Computed properties of ZrNb3O8 (Cmmm)

This crystal was built from ZrTi3O8 (Cmmm; itself made from TiO2 by substitution) by replacing Ti by Nb.

How was it computed?
LDA: plane-wave DFT, gave the structure
MACE-MPA-0: machine-learned potential, relaxed for itself
r2SCAN: meta-GGA DFT, relaxed for itself

Computing times, on virtual CPUs of a shared Intel Xeon (Granite Rapids) server
Method | k-points | One run
LDA | 7×7×5 | 84 s on 1 CPU
r2SCAN | 7×7×5 | 53 s on 1 CPU
MACE-MPA-0 | n/a | under 1 s on 1 CPU
One run is the wall time to compute the 12-atom cell from scratch, at fixed geometry with those k-points, plus any analysis of its bands, orbitals and charges, which differs between methods.

A machine-learned potential finds that this structure, once disturbed, distorts and gains at least 7 meV per atom. The density of states is a broadened average over interpolated bands, and can be 20% or more from the value at the Fermi level itself.

Where are the atoms?
The crystal is orthorhombic (Cmmm). Its primitive cell in extended XYZ format, in Å:
12
Lattice="3.4068 3.434 0 3.4068 -3.434 0 0 0 -6.0118" pbc="T T T"
O 1.998 0 -4.436
O 3.407 2.073 0
O 3.407 -2.073 0
O 4.815 0 -4.436
O 1.998 0 -1.575
O 3.407 2.022 -3.006
O 3.407 -2.022 -3.006
O 4.815 0 -1.575
Nb 0 0 -4.491
Nb 3.407 0 -3.006
Nb 0 0 -1.521
Zr 3.407 0 0

What does the calculation predict?
Property | LDA | MACE-MPA-0 | r2SCAN
Formation energy (eV/atom) | −3.050 | −2.790 | −2.936
Volume per atom (Å³) | 11.72 | 12.52 | 12.13
Bulk modulus (GPa) | 254 | 216 | n/a
Density of states within 0.4 eV of E_F (states/eV per atom) | 0.52 | n/a | 0.46
Shear modulus (GPa) | 74 | 73 | n/a
Debye temperature from elasticity (K) | 524 | 527 | n/a

It has no band gap in LDA, and the states at the Fermi level are mainly Nb d.

What is known of its stability?
At 0 K, LDA finds it unstable, with imaginary vibration at the zone centre (down to 84i cm⁻¹).